Relaxed structures: BN

In BN, a fraction x of the B atoms was replaced by Ga. Every composition used one cell of 8 atoms with 4 of these sites, and the atoms and the lattice relaxed.

BN (F-43m), relaxed in r2SCAN50 (VASP):
{"group": "F-43m", "cell": {"a": 3.575}, "sites": [["B", "4a", 0, 0, 0], ["N", "4d", 0.25, 0.25, 0.75]]}

GaBN2 (P-4m2), relaxed in r2SCAN50 (VASP):
{"group": "P-4m2", "cell": {"a": 2.797, "c": 4.17}, "sites": [["B", "1c", 0.5, 0.5, 0.5], ["Ga", "1a", 0, 0, 0], ["N", "2g", 0, 0.5, 0.2986]]}
